Relaxed structures: Zr5C2N3

In Zr5C2N3, every Zr atom was replaced by Ti or Hf. Each began in the structure of Zr5C2N3, and the atoms and the lattice relaxed within its symmetry.

Zr5C2N3 (R-3m), relaxed in SCAN (VASP):
{"group": "R-3m", "cell": {"a": 3.279, "c": 40.093}, "sites": [["C", "6c", 0, 0, 0.4002], ["N", "3a", 0, 0, 0], ["N", "6c", 0, 0, 0.1986], ["Zr", "3b", 0, 0, 0.5], ["Zr", "6c", 0, 0, 0.1], ["Zr", "6c", 0, 0, 0.2991]]}

Ti5C2N3 (R-3m), relaxed in PBE (Quantum ESPRESSO):
{"group": "R-3m", "cell": {"a": 3.028, "c": 37.083}, "sites": [["C", "6c", 0, 0, 0.4002], ["N", "3a", 0, 0, 0], ["N", "6c", 0, 0, 0.1991], ["Ti", "3b", 0, 0, 0.5], ["Ti", "6c", 0, 0, 0.1], ["Ti", "6c", 0, 0, 0.2994]]}

Ti5C2N3 (R-3m), relaxed in SCAN (VASP):
{"group": "R-3m", "cell": {"a": 3.02, "c": 37.003}, "sites": [["C", "6c", 0, 0, 0.4003], ["N", "3a", 0, 0, 0], ["N", "6c", 0, 0, 0.199], ["Ti", "3b", 0, 0, 0.5], ["Ti", "6c", 0, 0, 0.1001], ["Ti", "6c", 0, 0, 0.2993]]}

Hf5C2N3 (R-3m), relaxed in SCAN (VASP):
{"group": "R-3m", "cell": {"a": 3.216, "c": 39.306}, "sites": [["C", "6c", 0, 0, 0.4002], ["Hf", "3b", 0, 0, 0.5], ["Hf", "6c", 0, 0, 0.0998], ["Hf", "6c", 0, 0, 0.299], ["N", "3a", 0, 0, 0], ["N", "6c", 0, 0, 0.1985]]}

Ti5C2N3 (R-3m), held on the lattice of Zr5C2N3, relaxed in PBE (Quantum ESPRESSO):
{"group": "R-3m", "cell": {"a": 3.285, "c": 40.164}, "sites": [["C", "6c", 0, 0, 0.4002], ["N", "3a", 0, 0, 0], ["N", "6c", 0, 0, 0.1981], ["Ti", "3b", 0, 0, 0.5], ["Ti", "6c", 0, 0, 0.0988], ["Ti", "6c", 0, 0, 0.2987]]}

Ti5C2N3 (R-3m), held on the lattice of Zr5C2N3, relaxed in SCAN (VASP):
{"group": "R-3m", "cell": {"a": 3.279, "c": 40.094}, "sites": [["C", "6c", 0, 0, 0.4002], ["N", "3a", 0, 0, 0], ["N", "6c", 0, 0, 0.1979], ["Ti", "3b", 0, 0, 0.5], ["Ti", "6c", 0, 0, 0.0986], ["Ti", "6c", 0, 0, 0.2987]]}
